Relaxed structures: Cs2MoOF5

Biaxial strain was applied to Cs2MoOF5 in the (001) plane. Positive strain is tensile. The atoms and the rest of the lattice relaxed, so that the only stress is the imposed one.

Cs2MoOF5 (I4mm), spin-polarized, relaxed in PBEsol0 (our DFT code):
{"group": "I4mm", "cell": {"a": 6.434, "c": 9.039}, "sites": [["Cs", "4b", 0, 0.5, 0.4999], ["F", "2a", 0, 0, 0.5395], ["F", "8c", 0.2123, 0.2123, 0.7371], ["Mo", "2a", 0, 0, 0.76], ["O", "2a", 0, 0, 0.9463]]}

Cs2MoOF5 (I4mm), spin-polarized, relaxed in LDA (SIESTA):
{"group": "I4mm", "cell": {"a": 6.185, "c": 8.571}, "sites": [["Cs", "4b", 0, 0.5, 0.4955], ["F", "2a", 0, 0, 0.529], ["F", "8c", 0.2219, 0.2219, 0.7379], ["Mo", "2a", 0, 0, 0.7608], ["O", "2a", 0, 0, 0.9615]]}

Cs2MoOF5 (I4mm), -1.2% biaxial strain in the (001) plane, spin-polarized, relaxed in HSE06 (our DFT code):
{"group": "I4mm", "cell": {"a": 6.51, "c": 9.368}, "sites": [["Cs", "4b", 0, 0.5, 0.0018], ["F", "2a", 0, 0, 0.5444], ["F", "8c", 0.2111, 0.2111, 0.7369], ["Mo", "2a", 0, 0, 0.7592], ["O", "2a", 0, 0, 0.9394]]}

Cs2MoOF5 (I4mm), -1.2% biaxial strain in the (001) plane, spin-polarized, relaxed in PBEsol (our DFT code):
{"group": "I4mm", "cell": {"a": 6.362, "c": 9.161}, "sites": [["Cs", "4b", 0, 0.5, 0.4997], ["F", "2a", 0, 0, 0.5402], ["F", "8c", 0.2164, 0.2164, 0.7371], ["Mo", "2a", 0, 0, 0.7597], ["O", "2a", 0, 0, 0.9464]]}

Cs2MoOF5 (I4mm), -1.2% biaxial strain in the (001) plane, spin-polarized, relaxed in r2SCAN (our DFT code):
{"group": "I4mm", "cell": {"a": 6.407, "c": 9.174}, "sites": [["Cs", "4b", 0, 0.5, 0.4989], ["F", "2a", 0, 0, 0.5404], ["F", "8c", 0.2154, 0.2154, 0.7375], ["Mo", "2a", 0, 0, 0.7601], ["O", "2a", 0, 0, 0.9459]]}

Cs2MoOF5 (I4mm), -1.2% biaxial strain in the (001) plane, spin-polarized, relaxed in PBEsol0 (our DFT code):
{"group": "I4mm", "cell": {"a": 6.357, "c": 9.157}, "sites": [["Cs", "4b", 0, 0.5, 0.0004], ["F", "2a", 0, 0, 0.5418], ["F", "8c", 0.2146, 0.2146, 0.737], ["Mo", "2a", 0, 0, 0.7598], ["O", "2a", 0, 0, 0.9438]]}

Cs2MoOF5 (I4mm), -1.2% biaxial strain in the (001) plane, spin-polarized, relaxed in LDA (SIESTA):
{"group": "I4mm", "cell": {"a": 6.113, "c": 8.696}, "sites": [["Cs", "4b", 0, 0.5, 0.496], ["F", "2a", 0, 0, 0.5317], ["F", "8c", 0.2243, 0.2243, 0.7378], ["Mo", "2a", 0, 0, 0.7606], ["O", "2a", 0, 0, 0.9584]]}

Cs2MoOF5 (I4mm), -2.4% biaxial strain in the (001) plane, spin-polarized, relaxed in HSE06 (our DFT code):
{"group": "I4mm", "cell": {"a": 6.431, "c": 9.486}, "sites": [["Cs", "4b", 0, 0.5, 0.0025], ["F", "2a", 0, 0, 0.5465], ["F", "8c", 0.2134, 0.2134, 0.7367], ["Mo", "2a", 0, 0, 0.759], ["O", "2a", 0, 0, 0.9371]]}

Cs2MoOF5 (I4mm), -2.4% biaxial strain in the (001) plane, spin-polarized, relaxed in PBEsol (our DFT code):
{"group": "I4mm", "cell": {"a": 6.285, "c": 9.282}, "sites": [["Cs", "4b", 0, 0.5, 0.0003], ["F", "2a", 0, 0, 0.5424], ["F", "8c", 0.2188, 0.2188, 0.7369], ["Mo", "2a", 0, 0, 0.7596], ["O", "2a", 0, 0, 0.9439]]}

Cs2MoOF5 (I4mm), -2.4% biaxial strain in the (001) plane, spin-polarized, relaxed in r2SCAN (our DFT code):
{"group": "I4mm", "cell": {"a": 6.33, "c": 9.296}, "sites": [["Cs", "4b", 0, 0.5, 0.4991], ["F", "2a", 0, 0, 0.5428], ["F", "8c", 0.2178, 0.2178, 0.7374], ["Mo", "2a", 0, 0, 0.76], ["O", "2a", 0, 0, 0.9434]]}

Cs2MoOF5 (I4mm), -2.4% biaxial strain in the (001) plane, spin-polarized, relaxed in PBEsol0 (our DFT code):
{"group": "I4mm", "cell": {"a": 6.28, "c": 9.279}, "sites": [["Cs", "4b", 0, 0.5, 0.001], ["F", "2a", 0, 0, 0.544], ["F", "8c", 0.217, 0.217, 0.7368], ["Mo", "2a", 0, 0, 0.7597], ["O", "2a", 0, 0, 0.9414]]}

Cs2MoOF5 (I4mm), -2.4% biaxial strain in the (001) plane, spin-polarized, relaxed in LDA (SIESTA):
{"group": "I4mm", "cell": {"a": 6.038, "c": 8.829}, "sites": [["Cs", "4b", 0, 0.5, 0.4965], ["F", "2a", 0, 0, 0.5345], ["F", "8c", 0.2268, 0.2268, 0.7377], ["Mo", "2a", 0, 0, 0.7603], ["O", "2a", 0, 0, 0.9553]]}

Cs2MoOF5 (I4mm), -3.6% biaxial strain in the (001) plane, spin-polarized, relaxed in HSE06 (our DFT code):
{"group": "I4mm", "cell": {"a": 6.352, "c": 9.611}, "sites": [["Cs", "4b", 0, 0.5, 0.0031], ["F", "2a", 0, 0, 0.5486], ["F", "8c", 0.2157, 0.2157, 0.7364], ["Mo", "2a", 0, 0, 0.7589], ["O", "2a", 0, 0, 0.9347]]}

Cs2MoOF5 (I4mm), -3.6% biaxial strain in the (001) plane, spin-polarized, relaxed in PBEsol (our DFT code):
{"group": "I4mm", "cell": {"a": 6.208, "c": 9.409}, "sites": [["Cs", "4b", 0, 0.5, 0.0009], ["F", "2a", 0, 0, 0.5447], ["F", "8c", 0.2212, 0.2212, 0.7367], ["Mo", "2a", 0, 0, 0.7594], ["O", "2a", 0, 0, 0.9413]]}

Cs2MoOF5 (I4mm), -3.6% biaxial strain in the (001) plane, spin-polarized, relaxed in r2SCAN (our DFT code):
{"group": "I4mm", "cell": {"a": 6.252, "c": 9.427}, "sites": [["Cs", "4b", 0, 0.5, 0.4997], ["F", "2a", 0, 0, 0.5451], ["F", "8c", 0.2203, 0.2203, 0.7372], ["Mo", "2a", 0, 0, 0.7598], ["O", "2a", 0, 0, 0.9407]]}

Cs2MoOF5 (I4mm), -3.6% biaxial strain in the (001) plane, spin-polarized, relaxed in PBEsol0 (our DFT code):
{"group": "I4mm", "cell": {"a": 6.203, "c": 9.406}, "sites": [["Cs", "4b", 0, 0.5, 0.0016], ["F", "2a", 0, 0, 0.5463], ["F", "8c", 0.2194, 0.2194, 0.7366], ["Mo", "2a", 0, 0, 0.7595], ["O", "2a", 0, 0, 0.9388]]}

Cs2MoOF5 (I4mm), -3.6% biaxial strain in the (001) plane, spin-polarized, relaxed in LDA (SIESTA):
{"group": "I4mm", "cell": {"a": 5.964, "c": 8.971}, "sites": [["Cs", "4b", 0, 0.5, 0.4972], ["F", "2a", 0, 0, 0.5374], ["F", "8c", 0.2293, 0.2293, 0.7376], ["Mo", "2a", 0, 0, 0.7601], ["O", "2a", 0, 0, 0.952]]}

Cs2MoOF5 (I4mm), -3.6% biaxial strain in the (001) plane, other dimensions held, spin-polarized, relaxed in HSE06 (our DFT code):
{"group": "I4mm", "cell": {"a": 6.352, "c": 9.253}, "sites": [["Cs", "4b", 0, 0.5, 0.4993], ["F", "2a", 0, 0, 0.5426], ["F", "8c", 0.216, 0.216, 0.7377], ["Mo", "2a", 0, 0, 0.7599], ["O", "2a", 0, 0, 0.9424]]}

Cs2MoOF5 (I4mm), -3.6% biaxial strain in the (001) plane, other dimensions held, spin-polarized, relaxed in PBEsol (our DFT code):
{"group": "I4mm", "cell": {"a": 6.208, "c": 9.043}, "sites": [["Cs", "4b", 0, 0.5, 0.4977], ["F", "2a", 0, 0, 0.538], ["F", "8c", 0.2215, 0.2215, 0.7377], ["Mo", "2a", 0, 0, 0.7603], ["O", "2a", 0, 0, 0.9494]]}

Cs2MoOF5 (I4mm), -3.6% biaxial strain in the (001) plane, other dimensions held, spin-polarized, relaxed in r2SCAN (our DFT code):
{"group": "I4mm", "cell": {"a": 6.252, "c": 9.044}, "sites": [["Cs", "4b", 0, 0.5, 0.4972], ["F", "2a", 0, 0, 0.5379], ["F", "8c", 0.2205, 0.2205, 0.7381], ["Mo", "2a", 0, 0, 0.7606], ["O", "2a", 0, 0, 0.949]]}

Cs2MoOF5 (I4mm), -3.6% biaxial strain in the (001) plane, other dimensions held, spin-polarized, relaxed in PBEsol0 (our DFT code):
{"group": "I4mm", "cell": {"a": 6.203, "c": 9.04}, "sites": [["Cs", "4b", 0, 0.5, 0.4983], ["F", "2a", 0, 0, 0.5397], ["F", "8c", 0.2197, 0.2197, 0.7376], ["Mo", "2a", 0, 0, 0.7605], ["O", "2a", 0, 0, 0.9468]]}

Cs2MoOF5 (I4mm), -3.6% biaxial strain in the (001) plane, other dimensions held, spin-polarized, relaxed in LDA (SIESTA):
{"group": "I4mm", "cell": {"a": 5.964, "c": 8.563}, "sites": [["Cs", "4b", 0, 0.5, 0.4951], ["F", "2a", 0, 0, 0.5285], ["F", "8c", 0.2296, 0.2296, 0.7383], ["Mo", "2a", 0, 0, 0.7607], ["O", "2a", 0, 0, 0.9615]]}
